Crystal record: RuZrNbN2 (R3m)

RuZrNbN2 was derived from HfZrNbN2 (R3m; itself made from Hf3N2 by substitution) by replacing Hf by Ru.

Method
r2SCAN: meta-GGA DFT (VASP), gave the structure
PBEsol: plane-wave DFT (VASP), relaxed for itself
RPA@r2SCAN: random-phase approximation (VASP), at the r2SCAN geometry
PET-OMat-S: machine-learned potential, relaxed for itself

Computing times, on virtual CPUs of a shared AMD EPYC server
Method | k-points | One run
r2SCAN (VASP) | 12×12×12 | 4.9 min on 2 CPUs
PBEsol (VASP) | 12×12×12 | 4.1 min on 1 CPU
RPA@r2SCAN (VASP) | n/a | 79 min on 16 CPUs
PET-OMat-S | n/a | under 1 s on 1 CPU
One run is the wall time to compute the 5-atom cell from scratch, at fixed geometry with those k-points, plus any analysis of its bands, orbitals and charges, which differs between methods. The RPA's time for a cell covers about twenty starts of its program, on the primitive cell and several k-meshes, which count as one run.

The RPA's numerical error is about 5 meV per atom in a crystal with a clear gap and 15 in one without, or at times three times that, so it doesn't resolve smaller differences. The density of states is a broadened average over interpolated bands, and can be 20% or more from the value at the Fermi level itself.

Properties
Property | Method and value
Formation energy (eV/atom) | r2SCAN gives −0.899, PBEsol gives −0.921, RPA@r2SCAN gives −0.772, PET-OMat-S gives −0.809
Volume per atom (Å³) | r2SCAN gives 12.47, PBEsol gives 12.18, PET-OMat-S gives 12.62
Bulk modulus (GPa) | PET-OMat-S gives 238
Density of states at E_F (states/eV per atom) | r2SCAN gives 0.54, PBEsol gives 0.55

It has no band gap in r2SCAN, and the states at the Fermi level are mainly Nb d and Ru d.

Stability
At 0 K, PET-OMat-S finds no imaginary vibration in a supercell of 80 atoms.

Structure
The crystal is trigonal (R3m). Its primitive cell in extended XYZ format, in Å:
5
Lattice="-3.1346 0 0 1.5673 -2.7146 0 1.5673 0.9049 7.3258" pbc="T T T"
N 1.567 -0.905 5.887
N -1.567 -0.905 1.275
Zr 0 -1.81 7.274
Nb 0 -1.81 2.55
Ru 0 0 4.992